MgPb5Cu4In4 (C2/m)

MgPb5Cu4In4 was built from Mg3Ag2In2 (Cmmm) by replacing Ag by Cu, then replacing 83.3% of the Mg by Pb in an ordered pattern.

Method
PBEsol: plane-wave DFT (GPAW), gave the structure
PET-OMat-S: machine-learned potential, relaxed for itself

Computing times, on virtual CPUs of a shared Intel Xeon server
Method | k-points | One run
PBEsol (GPAW) | 10×10×3 | 5.3 min on 8 CPUs
r2SCAN (GPAW) | 10×10×3 | 12 min on 8 CPUs
PET-OMat-S | n/a | under 1 s on 1 CPU
One run is the wall time to compute the 14-atom cell from scratch, at fixed geometry with those k-points, plus any analysis of its bands, orbitals and charges, which differs between methods.

A machine-learned potential finds that this structure, once disturbed, distorts and gains at least 37 meV per atom. The density of states is a broadened average over interpolated bands, and can be 20% or more from the value at the Fermi level itself.

Properties
Method | Formation energy (eV/atom) | Volume per atom (Å³) | Density of states within 0.4 eV of E_F (states/eV per atom)
PBEsol | 0.120 | 22.49 | 0.39
PET-OMat-S | 0.115 | 24.18 | n/a

It has no band gap in PBEsol.

Stability
At 0 K, PET-OMat-S finds it unstable, with imaginary vibration at the zone centre (down to 48i cm⁻¹). In PBEsol it is unstable against its elements.

Structure
data_MgPb5Cu4In4
_symmetry_space_group_name_H-M 'C2/m'
_symmetry_Int_Tables_number 12
_cell_length_a 6.553
_cell_length_b 6.362
_cell_length_c 15.194
_cell_angle_alpha 90
_cell_angle_beta 96.21
_cell_angle_gamma 90
loop_
_atom_site_label
_atom_site_fract_x
_atom_site_fract_y
_atom_site_fract_z
Mg1 0 0 0
Pb1 0 0.5 0
Pb2 0.56 0 0.2395
Pb3 0.0566 0 0.2221
Cu1 0.2772 0.2505 0.108
In1 0.1459 0.2495 0.5883